Computed properties of AgAs2 (P21/c)

The starting structure is a calculated one from the Alexandria database (agm002135949).

The geometry is from PBEsol (our DFT code, 420 eV cutoff) under symmetry constraints. Single-point runs followed with the hybrid HSE06 (VASP) and the hybrid HISS+SOC (our DFT code).

Computing times, on virtual CPUs of a shared AMD EPYC server
Method | k-points | One run
PBEsol (our DFT code) | 4×5×3 | 46 s on 1 CPU
r2SCAN (VASP) | 4×5×3 | not given
TASK (VASP) | 4×5×3 | not given
HISS+SOC (our DFT code) | 3×3×2 | 2.9 min on 6 CPUs
HSE06 (VASP) | 3×3×2 | not given
One run is the wall time to compute the 12-atom cell from scratch, at fixed geometry with those k-points, plus any analysis of its bands, orbitals and charges, which differs between methods. Semilocal runs correct the energies, forces and stresses of HISS+SOC (our DFT code) and HSE06 (VASP) for a coarse k-mesh, and a single run's time leaves them out.

HISS is a doubly range-separated hybrid on PBE, with exact exchange only at middle range. The HSE06 k-mesh is coarse, which can put its gap about 0.1 eV off.

The crystal is monoclinic (P21/c). Its primitive cell in fractional coordinates:
a, b, c = 6.333, 5.444, 8.36 Å; α, β, γ = 90°, 112.84°, 90°
As 0.2491 0.2299 0.1983
As 0.7509 0.7701 0.8017
As 0.7509 0.7299 0.3017
As 0.2491 0.2701 0.6983
As 0.3994 0.6106 0.5784
As 0.6006 0.3894 0.4216
As 0.6006 0.1106 0.9216
As 0.3994 0.8894 0.0784
Ag 0.1514 0.522 0.9166
Ag 0.8486 0.478 0.0834
Ag 0.8486 0.022 0.5834
Ag 0.1514 0.978 0.4166

Property | PBEsol | HSE06 | HISS+SOC
Band gap (eV) | 0.32 | 1.01 | 1.27
Formation energy (eV/atom) | 0.087 | n/a | n/a
Volume per atom (Å³) | 22.14 | n/a | n/a
Bulk modulus (GPa) | 61 | n/a | n/a
Harmonic-mean electron mass (m_e) | 0.171 | 0.205 | 0.216
Harmonic-mean hole mass (m_e) | 0.34 | 0.42 | n/a

In PBEsol the gap is indirect; the conduction edge is mainly As p and As s.

At 0 K, PBEsol finds no imaginary vibration at the zone centre, though the machine-learned potential PET-OMAD-S+D3(BJ) finds it unstable against strain. In PBEsol it is unstable against its elements.